Relaxed structures: WGeSi

In WGeSi, every W atom was replaced by V, Mo or Ta. Each began in the structure of WGeSi, and the atoms and the lattice relaxed within its symmetry.

TaGeSi (I4mm), relaxed in PBE (GPAW):
{"group": "I4mm", "cell": {"a": 3.345, "c": 8.382}, "sites": [["Ge", "2a", 0, 0, 0.6669], ["Si", "2a", 0, 0, 0.3361], ["Ta", "2a", 0, 0, 0.997]]}

TaGeSi (I4mm), held on the lattice of WGeSi, relaxed in PBE (GPAW):
{"group": "I4mm", "cell": {"a": 3.287, "c": 8.083}, "sites": [["Ge", "2a", 0, 0, 0.6674], ["Si", "2a", 0, 0, 0.3345], ["Ta", "2a", 0, 0, 0.998]]}
